Relaxed structures: Mo2GaC

One point defect at a time was put into Mo2GaC: Mo vacancy; Ga-on-Mo antisite. The perfect cell has 32 atoms. Its lattice was held, and the atoms relaxed.

A neutral Ga-on-Mo antisite in Mo2GaC (P63/mmc), 32-atom cell, relaxed in PBEsol (GPAW):
{"group": "P3m1", "cell": {"a": 6.061, "c": 13.083}, "sites": [["C", "1c", "2/3", "1/3", 0.0034], ["C", "1c", "2/3", "1/3", 0.4997], ["C", "3d", 0.162, 0.324, 0.0007], ["C", "3d", 0.1652, 0.3305, 0.5], ["Ga", "1a", 0, 0, 0.2514], ["Ga", "1a", 0, 0, 0.8881], ["Ga", "1b", "1/3", "2/3", 0.7526], ["Ga", "3d", 0.0041, 0.5021, 0.2514], ["Ga", "3d", 0.3476, 0.1738, 0.7462], ["Mo", "1a", 0, 0, 0.5907], ["Mo", "1b", "1/3", "2/3", 0.0864], ["Mo", "1b", "1/3", "2/3", 0.4126], ["Mo", "3d", 0.0011, 0.5005, 0.5878], ["Mo", "3d", 0.0056, 0.5028, 0.9167], ["Mo", "3d", 0.3259, 0.163, 0.0916], ["Mo", "3d", 0.3339, 0.167, 0.4108]]}
